Relaxed structures: Pt2Ni3Cu

Films of Pt2Ni3Cu with (001) faces were cut to different thicknesses. Each has the bulk's composition, and bare surfaces. Indices refer to the conventional cell of the ordered crystal (P2/m). On the tetragonal axes of the simpler crystal in which Cu and Pt aren't told apart, (001) is of the type {101}. The in-plane lattice was held at the bulk's, and all atoms relaxed.

The (001) surface of Pt2Ni3Cu (P2/m), 6.2 Å film, relaxed in LDA (VASP):
6
Lattice="4.3607 0 0 0 2.6214 0 0 0 17.0829" pbc="T T F"
Pt 1.216 0 6.498
Ni 3.385 1.311 6.557
Cu 4.063 0 8.541
Ni 1.882 1.311 8.541
Ni 0.38 1.311 10.526
Pt 2.549 0 10.585

The (001) surface of Pt2Ni3Cu (P2/m), 12.5 Å film, relaxed in LDA (VASP):
12
Lattice="4.3607 0 0 0 2.6214 0 0 0 23.3323" pbc="T T F"
Pt 1.229 0 6.498
Ni 3.406 1.311 6.569
Ni 1.901 1.311 8.539
Cu 4.088 0 8.559
Pt 2.556 0 10.582
Ni 0.366 1.311 10.586
Ni 3.1 1.311 12.746
Pt 0.911 0 12.75
Cu 3.74 0 14.774
Ni 1.566 1.311 14.793
Pt 2.237 0 16.834
Ni 0.061 1.311 16.763

The (001) surface of Pt2Ni3Cu (P2/m), 18.7 Å film, relaxed in LDA (VASP):
18
Lattice="4.3607 0 0 0 2.6214 0 0 0 29.5818" pbc="T T F"
Pt 1.226 0 6.496
Ni 3.401 1.311 6.565
Ni 1.893 1.311 8.537
Cu 4.08 0 8.555
Pt 2.55 0 10.582
Ni 0.361 1.311 10.581
Ni 3.108 1.311 12.747
Pt 0.914 0 12.751
Cu 3.765 0 14.791
Ni 1.584 1.311 14.791
Pt 2.255 0 16.831
Ni 0.06 1.311 16.835
Pt 0.619 0 19
Ni 2.808 1.311 19.001
Cu 3.449 0 21.027
Ni 1.276 1.311 21.044
Ni 4.128 1.311 23.016
Pt 1.943 0 23.086
